Relaxed structures: Sb2Te

The amount of Se in Sb2Te was varied, by putting it in place of one Te atom (3-fold site) in cells of 36 and 18 atoms. In each cell the atoms and the lattice relaxed.

Sb2Te (P-3m1), relaxed in optPBE-vdW (VASP):
{"group": "P-3m1", "cell": {"a": 4.391, "c": 18.104}, "sites": [["Sb", "2c", 0, 0, 0.3475], ["Sb", "2d", "1/3", "2/3", 0.1101], ["Sb", "2d", "1/3", "2/3", 0.4329], ["Te", "1a", 0, 0, 0], ["Te", "2d", "1/3", "2/3", 0.7956]]}

Se substituting for Te (3-fold site) in Sb2Te (P-3m1), 8.33% Se, relaxed in r2SCAN+D3(BJ) (our DFT code):
{"group": "P3m1", "cell": {"a": 8.59, "c": 17.747}, "sites": [["Sb", "1a", 0, 0, 0.1087], ["Sb", "1a", 0, 0, 0.4344], ["Sb", "1b", "1/3", "2/3", 0.3497], ["Sb", "1b", "1/3", "2/3", 0.6513], ["Sb", "1c", "2/3", "1/3", 0.5705], ["Sb", "1c", "2/3", "1/3", 0.8863], ["Sb", "3d", 0.0013, 0.5006, 0.1089], ["Sb", "3d", 0.1628, 0.3255, 0.888], ["Sb", "3d", 0.1662, 0.3324, 0.5666], ["Sb", "3d", 0.3298, 0.1649, 0.6539], ["Sb", "3d", 0.3339, 0.1669, 0.3493], ["Sb", "3d", 0.5001, 0.0001, 0.4352], ["Se", "1a", 0, 0, 0.8061], ["Te", "1b", "1/3", "2/3", 0.9952], ["Te", "1c", "2/3", "1/3", 0.2035], ["Te", "3d", 0.0002, 0.5001, 0.7931], ["Te", "3d", 0.1667, 0.3334, 0.2044], ["Te", "3d", 0.3335, 0.1667, 0.9989]]}

Se substituting for Te (3-fold site) in Sb2Te (P-3m1), 8.33% Se, relaxed in rVV10 (our DFT code):
{"group": "P3m1", "cell": {"a": 8.796, "c": 17.953}, "sites": [["Sb", "1a", 0, 0, 0.1101], ["Sb", "1a", 0, 0, 0.4328], ["Sb", "1b", "1/3", "2/3", 0.3478], ["Sb", "1b", "1/3", "2/3", 0.6532], ["Sb", "1c", "2/3", "1/3", 0.572], ["Sb", "1c", "2/3", "1/3", 0.8865], ["Sb", "3d", 0.0011, 0.5006, 0.1099], ["Sb", "3d", 0.1626, 0.3252, 0.8865], ["Sb", "3d", 0.1661, 0.3321, 0.5684], ["Sb", "3d", 0.3297, 0.1648, 0.656], ["Sb", "3d", 0.3338, 0.1669, 0.3472], ["Sb", "3d", 0.5002, 0.0003, 0.4334], ["Se", "1a", 0, 0, 0.8027], ["Te", "1b", "1/3", "2/3", 0.9949], ["Te", "1c", "2/3", "1/3", 0.2048], ["Te", "3d", 0.0001, 0.5, 0.7925], ["Te", "3d", 0.1668, 0.3337, 0.2056], ["Te", "3d", 0.3332, 0.1666, 0.999]]}

Se substituting for Te (3-fold site) in Sb2Te (P-3m1), 8.33% Se, relaxed in optPBE-vdW (VASP):
{"group": "P3m1", "cell": {"a": 8.758, "c": 18.073}, "sites": [["Sb", "1a", 0, 0, 0.1086], ["Sb", "1a", 0, 0, 0.4331], ["Sb", "1b", "1/3", "2/3", 0.348], ["Sb", "1b", "1/3", "2/3", 0.6525], ["Sb", "1c", "2/3", "1/3", 0.5711], ["Sb", "1c", "2/3", "1/3", 0.8868], ["Sb", "3d", 0.0014, 0.5007, 0.1091], ["Sb", "3d", 0.1626, 0.3253, 0.8881], ["Sb", "3d", 0.1661, 0.3323, 0.5677], ["Sb", "3d", 0.3301, 0.1651, 0.6551], ["Sb", "3d", 0.3338, 0.1669, 0.3476], ["Sb", "3d", 0.5001, 0.0002, 0.4337], ["Se", "1a", 0, 0, 0.8058], ["Te", "1b", "1/3", "2/3", 0.9954], ["Te", "1c", "2/3", "1/3", 0.2033], ["Te", "3d", 0.0003, 0.5002, 0.7941], ["Te", "3d", 0.1667, 0.3333, 0.204], ["Te", "3d", 0.3335, 0.1667, 0.9991]]}

Se substituting for Te (3-fold site) in Sb2Te (P-3m1), 8.33% Se, relaxed in HSE06+D3(BJ) (our DFT code):
{"group": "P3m1", "cell": {"a": 8.457, "c": 17.078}, "sites": [["Sb", "1a", 0, 0, 0.1117], ["Sb", "1a", 0, 0, 0.4354], ["Sb", "1b", "1/3", "2/3", 0.3481], ["Sb", "1b", "1/3", "2/3", 0.6526], ["Sb", "1c", "2/3", "1/3", 0.5697], ["Sb", "1c", "2/3", "1/3", 0.8856], ["Sb", "3d", 0.0014, 0.5007, 0.1111], ["Sb", "3d", 0.1626, 0.3252, 0.8852], ["Sb", "3d", 0.1662, 0.3323, 0.5648], ["Sb", "3d", 0.3284, 0.1642, 0.6557], ["Sb", "3d", 0.3341, 0.1671, 0.3473], ["Sb", "3d", 0.5003, 0.0005, 0.4367], ["Se", "1a", 0, 0, 0.7988], ["Te", "1b", "1/3", "2/3", 0.9943], ["Te", "1c", "2/3", "1/3", 0.2088], ["Te", "3d", 0.0004, 0.5002, 0.7884], ["Te", "3d", 0.1668, 0.3336, 0.2101], ["Te", "3d", 0.3335, 0.1667, 0.9992]]}

Se substituting for Te (3-fold site) in Sb2Te (P-3m1), 16.7% Se, relaxed in r2SCAN+D3(BJ) (our DFT code):
18
Lattice="4.2854 0 0 -2.1427 3.7112 0 0 0 35.3151" pbc="T T T"
Te 0 0 0.044
Sb 0 2.474 2.02
Te 2.143 1.237 3.712
Sb 0 0 6.304
Sb 0 2.474 7.827
Sb 2.143 1.237 10.2
Sb 0 0 11.721
Se 0 2.474 14.09
Sb 2.143 1.237 15.498
Te 0 0 17.451
Sb 0 2.474 19.428
Te 2.143 1.237 21.127
Sb 0 0 23.718
Sb 0 2.474 25.24
Sb 2.143 1.237 27.59
Sb 0 0 29.114
Te 0 2.474 31.7
Sb 2.143 1.237 33.397

Se substituting for Te (3-fold site) in Sb2Te (P-3m1), 16.7% Se, relaxed in rVV10 (our DFT code):
18
Lattice="4.3875 0 0 -2.1938 3.7997 0 0 0 35.7298" pbc="T T T"
Te 0 0 0.043
Sb 0 2.533 2.062
Te 2.194 1.267 3.776
Sb 0 0 6.335
Sb 0 2.533 7.882
Sb 2.194 1.267 10.346
Sb 0 0 11.892
Se 0 2.533 14.227
Sb 2.194 1.267 15.664
Te 0 0 17.662
Sb 0 2.533 19.68
Te 2.194 1.267 21.4
Sb 0 0 23.961
Sb 0 2.533 25.507
Sb 2.194 1.267 27.95
Sb 0 0 29.498
Te 0 2.533 32.05
Sb 2.194 1.267 33.77

Se substituting for Te (3-fold site) in Sb2Te (P-3m1), 16.7% Se, relaxed in optPBE-vdW (VASP):
18
Lattice="4.3681 0 0 -2.1841 3.7829 0 0 0 35.9738" pbc="T T T"
Te 0 0 0.045
Sb 0 2.522 2.056
Te 2.184 1.261 3.771
Sb 0 0 6.389
Sb 0 2.522 7.945
Sb 2.184 1.261 10.411
Sb 0 0 11.965
Se 0 2.522 14.354
Sb 2.184 1.261 15.79
Te 0 0 17.78
Sb 0 2.522 19.791
Te 2.184 1.261 21.512
Sb 0 0 24.133
Sb 0 2.522 25.687
Sb 2.184 1.261 28.134
Sb 0 0 29.69
Te 0 2.522 32.302
Sb 2.184 1.261 34.023

Se substituting for Te (3-fold site) in Sb2Te (P-3m1), 16.7% Se, relaxed in HSE06+D3(BJ) (our DFT code):
18
Lattice="4.2208 0 0 -2.1104 3.6553 0 0 0 33.9736" pbc="T T T"
Te 0 0 0.039
Sb 0 2.437 1.984
Te 2.11 1.218 3.664
Sb 0 0 6.026
Sb 0 2.437 7.548
Sb 2.11 1.218 9.785
Sb 0 0 11.305
Se 0 2.437 13.47
Sb 2.11 1.218 14.873
Te 0 0 16.788
Sb 0 2.437 18.734
Te 2.11 1.218 20.422
Sb 0 0 22.784
Sb 0 2.437 24.304
Sb 2.11 1.218 26.52
Sb 0 0 28.042
Te 0 2.437 30.399
Sb 2.11 1.218 32.088
